Relaxed structures: Ca2Ni6P5

Hydrostatic pressure was applied to Ca2Ni6P5. The atoms and the lattice relaxed at each pressure.

Ca2Ni6P5 (I4/mmm), relaxed in r2SCAN (VASP):
{"group": "I4/mmm", "cell": {"a": 3.849, "c": 23.686}, "sites": [["Ca", "4e", 0, 0, 0.3481], ["Ni", "4d", 0, 0.5, 0.25], ["Ni", "8g", 0, 0.5, 0.0533], ["P", "2b", 0, 0, 0.5], ["P", "4e", 0, 0, 0.1023], ["P", "4e", 0, 0, 0.1999]]}

Ca2Ni6P5 (I4/mmm), at 2 GPa, relaxed in PBEsol (VASP):
{"group": "I4/mmm", "cell": {"a": 3.807, "c": 23.505}, "sites": [["Ca", "4e", 0, 0, 0.348], ["Ni", "4d", 0, 0.5, 0.25], ["Ni", "8g", 0, 0.5, 0.0534], ["P", "2b", 0, 0, 0.5], ["P", "4e", 0, 0, 0.1029], ["P", "4e", 0, 0, 0.1995]]}

Ca2Ni6P5 (I4/mmm), at 2 GPa, relaxed in r2SCAN (VASP):
{"group": "I4/mmm", "cell": {"a": 3.83, "c": 23.585}, "sites": [["Ca", "4e", 0, 0, 0.3481], ["Ni", "4d", 0, 0.5, 0.25], ["Ni", "8g", 0, 0.5, 0.0534], ["P", "2b", 0, 0, 0.5], ["P", "4e", 0, 0, 0.1026], ["P", "4e", 0, 0, 0.1997]]}

Ca2Ni6P5 (I4/mmm), at 4 GPa, relaxed in PBEsol (VASP):
{"group": "I4/mmm", "cell": {"a": 3.79, "c": 23.413}, "sites": [["Ca", "4e", 0, 0, 0.3479], ["Ni", "4d", 0, 0.5, 0.25], ["Ni", "8g", 0, 0.5, 0.0535], ["P", "2b", 0, 0, 0.5], ["P", "4e", 0, 0, 0.1031], ["P", "4e", 0, 0, 0.1993]]}

Ca2Ni6P5 (I4/mmm), at 4 GPa, relaxed in r2SCAN (VASP):
{"group": "I4/mmm", "cell": {"a": 3.813, "c": 23.48}, "sites": [["Ca", "4e", 0, 0, 0.348], ["Ni", "4d", 0, 0.5, 0.25], ["Ni", "8g", 0, 0.5, 0.0535], ["P", "2b", 0, 0, 0.5], ["P", "4e", 0, 0, 0.1028], ["P", "4e", 0, 0, 0.1995]]}

Ca2Ni6P5 (I4/mmm), at 6 GPa, relaxed in PBEsol (VASP):
{"group": "I4/mmm", "cell": {"a": 3.774, "c": 23.332}, "sites": [["Ca", "4e", 0, 0, 0.3479], ["Ni", "4d", 0, 0.5, 0.25], ["Ni", "8g", 0, 0.5, 0.0536], ["P", "2b", 0, 0, 0.5], ["P", "4e", 0, 0, 0.1033], ["P", "4e", 0, 0, 0.1992]]}

Ca2Ni6P5 (I4/mmm), at 6 GPa, relaxed in r2SCAN (VASP):
{"group": "I4/mmm", "cell": {"a": 3.797, "c": 23.393}, "sites": [["Ca", "4e", 0, 0, 0.348], ["Ni", "4d", 0, 0.5, 0.25], ["Ni", "8g", 0, 0.5, 0.0535], ["P", "2b", 0, 0, 0.5], ["P", "4e", 0, 0, 0.1031], ["P", "4e", 0, 0, 0.1993]]}
